Relaxed structures: PbSn2Se3

Films of PbSn2Se3 with (11-20) faces were cut to different thicknesses. Each has the bulk's composition, and bare surfaces. Indices refer to the conventional cell of the ordered crystal (P-3m1). On the cubic axes of the simpler crystal in which Sn and Pb aren't told apart, (11-20) is of the type {110}. The in-plane lattice was held at the bulk's, and all atoms relaxed.

The (11-20) surface of PbSn2Se3 (P-3m1), 4.2 Å film, relaxed in PBEsol (GPAW):
12
Lattice="10.3906 0 0 0 7.3268 0 0 0 15.1186" pbc="T T F"
Sn 3.502 1.188 6.519
Pb 0 3.663 6.488
Sn 6.888 6.139 6.519
Se 8.583 1.247 6.847
Se 5.195 3.663 6.812
Se 1.807 6.08 6.847
Se 5.195 0 8.306
Se 1.807 2.417 8.272
Se 8.583 4.91 8.272
Pb 0 0 8.631
Sn 6.888 2.475 8.6
Sn 3.502 4.852 8.6

The (11-20) surface of PbSn2Se3 (P-3m1), 6.4 Å film, relaxed in PBEsol (GPAW):
18
Lattice="10.3906 0 0 0 7.3268 0 0 0 17.2371" pbc="T T F"
Sn 3.453 1.149 6.617
Se 8.511 1.247 6.631
Pb 0 3.663 6.628
Se 1.88 6.08 6.631
Sn 6.937 6.178 6.617
Se 5.195 3.663 6.659
Pb 0 0 8.619
Se 5.195 0 8.619
Se 1.808 2.43 8.619
Sn 6.838 2.471 8.619
Sn 3.552 4.856 8.619
Se 8.582 4.897 8.619
Sn 3.453 1.149 10.62
Se 8.511 1.247 10.606
Pb 0 3.663 10.609
Se 5.195 3.663 10.578
Se 1.88 6.08 10.606
Sn 6.937 6.178 10.62

The (11-20) surface of PbSn2Se3 (P-3m1), 8.5 Å film, relaxed in PBEsol (GPAW):
24
Lattice="10.3906 0 0 0 7.3268 0 0 0 19.3557" pbc="T T F"
Pb 0 3.663 6.475
Sn 3.482 1.213 6.551
Se 8.571 1.234 6.62
Se 1.819 6.092 6.62
Sn 6.909 6.114 6.551
Se 5.195 3.663 6.656
Se 5.195 0 8.35
Se 1.776 2.45 8.344
Se 8.615 4.877 8.344
Sn 6.902 2.44 8.443
Sn 3.488 4.887 8.443
Pb 0 0 8.466
Sn 3.488 1.223 10.912
Pb 0 3.663 10.89
Sn 6.902 6.103 10.912
Se 8.615 1.213 11.012
Se 5.195 3.663 11.006
Se 1.776 6.113 11.012
Se 5.195 0 12.7
Se 1.819 2.429 12.736
Se 8.571 4.898 12.736
Sn 6.909 2.451 12.805
Sn 3.482 4.876 12.805
Pb 0 0 12.881
